Relaxed structures: TiMoN2

In TiMoN2, every Ti atom was replaced by Si, Zr or Hf. Each began in the structure of TiMoN2, and the atoms and the lattice relaxed within its symmetry.

TiMoN2 (P4/mmm), unstable to distortion according to a learned potential, relaxed in r2SCAN (VASP):
{"group": "P4/mmm", "cell": {"a": 3.026, "c": 4.297}, "sites": [["Mo", "1a", 0, 0, 0], ["N", "1b", 0, 0, 0.5], ["N", "1c", 0.5, 0.5, 0], ["Ti", "1d", 0.5, 0.5, 0.5]]}

TiMoN2 (P4/mmm), unstable to distortion according to a learned potential, relaxed in revTPSS (VASP):
{"group": "P4/mmm", "cell": {"a": 3.026, "c": 4.294}, "sites": [["Mo", "1a", 0, 0, 0], ["N", "1b", 0, 0, 0.5], ["N", "1c", 0.5, 0.5, 0], ["Ti", "1d", 0.5, 0.5, 0.5]]}

SiMoN2 (P4/mmm), unstable to distortion according to a learned potential, relaxed in PBEsol (VASP):
{"group": "P4/mmm", "cell": {"a": 3.001, "c": 4.302}, "sites": [["Mo", "1a", 0, 0, 0], ["N", "1b", 0, 0, 0.5], ["N", "1c", 0.5, 0.5, 0], ["Si", "1d", 0.5, 0.5, 0.5]]}

SiMoN2 (P4/mmm), unstable to distortion according to a learned potential, relaxed in revTPSS (VASP):
{"group": "P4/mmm", "cell": {"a": 3.018, "c": 4.33}, "sites": [["Mo", "1a", 0, 0, 0], ["N", "1b", 0, 0, 0.5], ["N", "1c", 0.5, 0.5, 0], ["Si", "1d", 0.5, 0.5, 0.5]]}

ZrMoN2 (P4/mmm), unstable to distortion according to a learned potential, relaxed in r2SCAN (VASP):
{"group": "P4/mmm", "cell": {"a": 3.149, "c": 4.476}, "sites": [["Mo", "1a", 0, 0, 0], ["N", "1b", 0, 0, 0.5], ["N", "1c", 0.5, 0.5, 0], ["Zr", "1d", 0.5, 0.5, 0.5]]}

ZrMoN2 (P4/mmm), unstable to distortion according to a learned potential, relaxed in revTPSS (VASP):
{"group": "P4/mmm", "cell": {"a": 3.146, "c": 4.468}, "sites": [["Mo", "1a", 0, 0, 0], ["N", "1b", 0, 0, 0.5], ["N", "1c", 0.5, 0.5, 0], ["Zr", "1d", 0.5, 0.5, 0.5]]}

HfMoN2 (P4/mmm), unstable to distortion according to a learned potential, relaxed in r2SCAN (VASP):
{"group": "P4/mmm", "cell": {"a": 3.122, "c": 4.445}, "sites": [["Hf", "1d", 0.5, 0.5, 0.5], ["Mo", "1a", 0, 0, 0], ["N", "1b", 0, 0, 0.5], ["N", "1c", 0.5, 0.5, 0]]}

HfMoN2 (P4/mmm), unstable to distortion according to a learned potential, relaxed in revTPSS (VASP):
{"group": "P4/mmm", "cell": {"a": 3.121, "c": 4.44}, "sites": [["Hf", "1d", 0.5, 0.5, 0.5], ["Mo", "1a", 0, 0, 0], ["N", "1b", 0, 0, 0.5], ["N", "1c", 0.5, 0.5, 0]]}

HfMoN2 (P4/mmm), held on the lattice of TiMoN2, relaxed in r2SCAN (VASP):
{"group": "P4/mmm", "cell": {"a": 3.026, "c": 4.297}, "sites": [["Hf", "1d", 0.5, 0.5, 0.5], ["Mo", "1a", 0, 0, 0], ["N", "1b", 0, 0, 0.5], ["N", "1c", 0.5, 0.5, 0]]}

HfMoN2 (P4/mmm), held on the lattice of TiMoN2, relaxed in revTPSS (VASP):
{"group": "P4/mmm", "cell": {"a": 3.025, "c": 4.294}, "sites": [["Hf", "1d", 0.5, 0.5, 0.5], ["Mo", "1a", 0, 0, 0], ["N", "1b", 0, 0, 0.5], ["N", "1c", 0.5, 0.5, 0]]}
